Crystal record: La4PdPtN4 (Cmmm)

This crystal was built from La2PtN2 (I4/mmm) by replacing 50% of the Pt by Pd in an ordered pattern.

How was it computed?
The geometry is from r2SCAN (VASP, 520 eV cutoff) under symmetry constraints. Single-point runs followed with the hybrid HSE06 (VASP). Values from PBEsol (VASP) and the machine-learned potential SevenNet-l3i5 follow a separate relaxation.

Computing times, on virtual CPUs of a shared Intel Xeon server
Method | k-points | One run
r2SCAN (VASP) | 6×6×6 | 5.2 min on 4 CPUs
PBEsol (VASP) | 6×6×6 | 4.8 min on 2 CPUs
LAK (VASP) | 6×6×6 | 12 min on 2 CPUs
HSE06 (VASP) | 6×6×6 | 36 min on 16 CPUs
HSE12s (VASP) | 6×6×6 | 41 min on 16 CPUs
SevenNet-l3i5 | n/a | under 1 s on 1 CPU
One run is the wall time to compute the 10-atom cell from scratch, at fixed geometry with those k-points, plus any analysis of its bands, orbitals and charges, which differs between methods. HSE06 (VASP) takes its exact exchange from every second k-point along each axis. HSE12s (VASP) takes its exact exchange from every second k-point along each axis.

Spin-orbit coupling is left out of the properties listed below, though the crystal holds Pt.

What does the calculation predict?
Property | r2SCAN | HSE06 | PBEsol | SevenNet-l3i5
Band gap (eV) | 0.12 | 0.42 | 0.00 | n/a
Formation energy (eV/atom) | −1.455 | n/a | −1.328 | −1.217
Volume per atom (Å³) | 17.85 | n/a | 17.30 | 18.31
Bulk modulus (GPa) | 122 | n/a | 125 | 113
Shear modulus (GPa) | 55 | n/a | 57 | 42
Debye temperature from elasticity (K) | 324 | n/a | 328 | 284

The r2SCAN gap is so narrow that the bands may be crossed or inverted.

What is known of its stability?
At 0 K, PBEsol finds no imaginary vibration at the zone centre.

Where are the atoms?
The crystal is orthorhombic, Cmmm (No. 65), with a = 5.276 Å, b = 12.823 Å, c = 5.277 Å. Its sites are N 4i (0, 0.1654, 0), 4j (0, 0.3358, 1/2); La 4i (0, 0.3501, 0), 4j (0, 0.1504, 1/2); Pd 2a (0, 0, 0); Pt 2c (0, 1/2, 1/2). La has 5 N at 2.37 to 2.65 Å.